Relaxed structures: W5Mo7

One point defect at a time was put into W5Mo7: Mo vacancy (site 3 of 4); W-on-Mo antisite (site 4 of 4); W vacancy (site 4 of 4). The perfect cell has 24 atoms. Its lattice was held, and the atoms relaxed.

A neutral Mo vacancy (site 3 of 4) in W5Mo7 (P2/m), 24-atom cell, relaxed in r2SCAN:
23
Lattice="-5.4647 4.4672 0.0046 5.4647 4.4672 -0.0046 0.0146 -4.4672 -7.7454" pbc="T T T"
W -0.907 -2.227 -6.457
Mo 1.831 -2.232 -6.45
W -0.907 2.227 -6.457
Mo 1.831 2.232 -6.45
Mo 0.917 0 -5.166
Mo 3.645 0 -5.155
Mo 0.916 4.467 -5.161
Mo -1.811 0 -5.136
Mo -2.737 2.222 -3.866
Mo 2.728 2.245 -3.871
W 0.022 2.257 -3.857
W 0.022 6.678 -3.857
Mo -0.934 0 -2.59
Mo 1.823 0 -2.584
Mo -0.875 4.467 -2.576
Mo -1.825 2.214 -1.305
W 0.935 2.245 -1.296
Mo 3.639 2.253 -1.309
W 0.935 6.689 -1.296
W -5.461 4.467 0.004
W -2.734 4.467 0.002
W 0.003 4.467 -0.02
W 2.729 4.467 -0.015

A neutral Mo vacancy (site 3 of 4) in W5Mo7 (P2/m), 24-atom cell, relaxed in PBEsol:
23
Lattice="-5.437 4.4391 0.0013 5.437 4.4391 -0.0013 0.0099 -4.4391 -7.6992" pbc="T T T"
W -0.907 -2.21 -6.417
Mo 1.819 -2.218 -6.41
W -0.907 2.21 -6.417
Mo 1.819 2.218 -6.41
Mo -1.81 0 -5.106
Mo 0.907 0 -5.132
Mo 3.623 0 -5.122
Mo 0.91 4.439 -5.127
Mo -2.726 2.206 -3.844
W 0.016 2.24 -3.836
Mo 2.711 2.233 -3.845
W 0.016 6.638 -3.836
Mo -0.934 0 -2.577
Mo 1.814 0 -2.57
Mo -0.873 4.439 -2.562
Mo -1.813 2.203 -1.298
W 0.931 2.234 -1.291
Mo 3.624 2.236 -1.299
W 0.931 6.644 -1.291
W -5.432 4.439 0
W -2.718 4.439 0
W 0.006 4.439 -0.019
W 2.716 4.439 -0.014

A neutral W-on-Mo antisite (site 4 of 4) in W5Mo7 (P2/m), 24-atom cell, relaxed in r2SCAN:
24
Lattice="-5.4647 4.4672 0.0046 5.4647 4.4672 -0.0046 0.0146 -4.4672 -7.7454" pbc="T T T"
W -0.908 -2.234 -6.454
W 1.828 -2.234 -6.451
W -0.903 2.234 -6.455
Mo 1.83 2.234 -6.452
Mo -1.812 0.001 -5.159
Mo 0.919 0.001 -5.164
Mo -1.812 4.466 -5.159
Mo 0.919 4.466 -5.164
W 0.007 -2.234 -3.874
Mo -2.724 2.234 -3.869
W 0.007 2.234 -3.871
Mo 2.74 2.234 -3.875
Mo -0.905 0 -2.581
Mo 1.825 0 -2.587
Mo -0.905 4.467 -2.581
Mo 1.825 4.467 -2.587
Mo -1.815 2.234 -1.293
W 0.919 2.234 -1.293
Mo -1.815 6.701 -1.292
W 0.92 6.701 -1.291
W 0.002 0.002 0
W -2.731 4.465 0.001
W 0.002 4.466 0
W 2.734 4.469 -0.004

A neutral W-on-Mo antisite (site 4 of 4) in W5Mo7 (P2/m), 24-atom cell, relaxed in PBEsol:
24
Lattice="-5.437 4.4391 0.0013 5.437 4.4391 -0.0013 0.0099 -4.4391 -7.6992" pbc="T T T"
W -0.908 -2.22 -6.415
W 1.816 -2.22 -6.41
W -0.903 2.22 -6.415
Mo 1.817 2.22 -6.412
Mo -1.807 0.001 -5.128
Mo 0.911 0.002 -5.131
Mo -1.807 4.438 -5.128
Mo 0.911 4.437 -5.131
Mo 2.723 2.22 -3.85
W 0.004 -2.22 -3.85
Mo -2.713 2.22 -3.847
W 0.005 2.22 -3.848
Mo -0.902 0 -2.568
Mo 1.815 0 -2.571
Mo -0.902 4.439 -2.568
Mo 1.815 4.439 -2.571
Mo -1.808 2.22 -1.288
W 0.914 2.22 -1.287
Mo -1.807 6.659 -1.287
W 0.915 6.659 -1.284
W 0.002 0.001 0
W -2.717 4.437 -0.001
W 0.002 4.438 0
W 2.72 4.442 -0.002

A neutral W vacancy (site 4 of 4) in W5Mo7 (P2/m), 24-atom cell, relaxed in r2SCAN:
23
Lattice="-5.4647 4.4672 0.0046 5.4647 4.4672 -0.0046 0.0146 -4.4672 -7.7454" pbc="T T T"
W -0.902 -2.234 -6.459
Mo 1.831 -2.234 -6.452
W -0.903 2.234 -6.475
Mo 1.824 2.234 -6.467
Mo -1.811 0.009 -5.159
Mo 0.918 -0.001 -5.165
Mo -1.811 4.458 -5.159
Mo 0.918 4.468 -5.165
W 0.01 2.234 -3.874
Mo 2.732 2.234 -3.874
W 5.47 2.234 -3.875
Mo -2.729 2.234 -3.846
Mo -0.892 -0.018 -2.567
Mo -3.659 4.447 -2.571
Mo -0.892 4.486 -2.567
Mo 1.805 4.487 -2.575
Mo -1.838 2.234 -1.301
W 0.926 2.234 -1.289
Mo -1.784 6.701 -1.288
W -2.739 4.448 -0.012
W -5.453 4.457 0.002
W 0.012 4.477 -0.003
W 2.726 4.486 -0.016

A neutral W vacancy (site 4 of 4) in W5Mo7 (P2/m), 24-atom cell, relaxed in PBEsol:
23
Lattice="-5.437 4.4391 0.0013 5.437 4.4391 -0.0013 0.0099 -4.4391 -7.6992" pbc="T T T"
W -0.9 -2.22 -6.42
Mo -3.616 2.22 -6.409
W -0.899 2.22 -6.435
Mo 1.812 2.22 -6.427
Mo -1.806 0.011 -5.128
Mo 0.911 -0.001 -5.132
Mo -1.806 4.428 -5.128
Mo 0.911 4.44 -5.132
Mo -2.721 2.22 -3.826
W 0.005 2.22 -3.85
Mo 2.716 2.22 -3.849
W 0.004 6.659 -3.842
Mo -0.893 -0.016 -2.555
Mo -3.641 4.417 -2.558
Mo -0.893 4.455 -2.555
Mo 1.796 4.461 -2.56
Mo -1.833 2.22 -1.296
W 0.921 2.22 -1.282
Mo -1.776 6.659 -1.283
W -5.424 4.426 -0.004
W -2.723 4.422 -0.013
W 0.013 4.452 -0.005
W 2.714 4.457 -0.014
